Relaxed structures: AgBiSe2

In AgBiSe2, every Bi atom was replaced by P, In or La. Each began in the structure of AgBiSe2, and the atoms and the lattice relaxed within its symmetry.

AgBiSe2 (R-3m), unstable to distortion according to a learned potential, relaxed in r2SCAN (VASP):
{"group": "R-3m", "cell": {"a": 4.17, "c": 19.797}, "sites": [["Ag", "3a", 0, 0, 0], ["Bi", "3b", 0, 0, 0.5], ["Se", "6c", 0, 0, 0.2539]]}

AgPSe2 (R-3m), unstable to distortion according to a learned potential, relaxed in PBEsol (VASP):
{"group": "R-3m", "cell": {"a": 3.749, "c": 19.01}, "sites": [["Ag", "3a", 0, 0, 0], ["P", "3b", 0, 0, 0.5], ["Se", "6c", 0, 0, 0.2431]]}

AgInSe2 (R-3m), relaxed in r2SCAN (VASP):
{"group": "R-3m", "cell": {"a": 3.965, "c": 19.897}, "sites": [["Ag", "3a", 0, 0, 0], ["In", "3b", 0, 0, 0.5], ["Se", "6c", 0, 0, 0.2464]]}

AgLaSe2 (R-3m), unstable to distortion according to a learned potential, relaxed in PBEsol (VASP):
{"group": "R-3m", "cell": {"a": 4.365, "c": 17.888}, "sites": [["Ag", "3a", 0, 0, 0], ["La", "3b", 0, 0, 0.5], ["Se", "6c", 0, 0, 0.2549]]}

AgInSe2 (R-3m), held on the lattice of AgBiSe2, relaxed in r2SCAN (VASP):
{"group": "R-3m", "cell": {"a": 4.17, "c": 19.796}, "sites": [["Ag", "3a", 0, 0, 0], ["In", "3b", 0, 0, 0.5], ["Se", "6c", 0, 0, 0.2452]]}

AgInSe2 (R-3m), held on the lattice of AgBiSe2, relaxed in PBEsol (VASP):
{"group": "R-3m", "cell": {"a": 4.134, "c": 19.267}, "sites": [["Ag", "3a", 0, 0, 0], ["In", "3b", 0, 0, 0.5], ["Se", "6c", 0, 0, 0.2496]]}
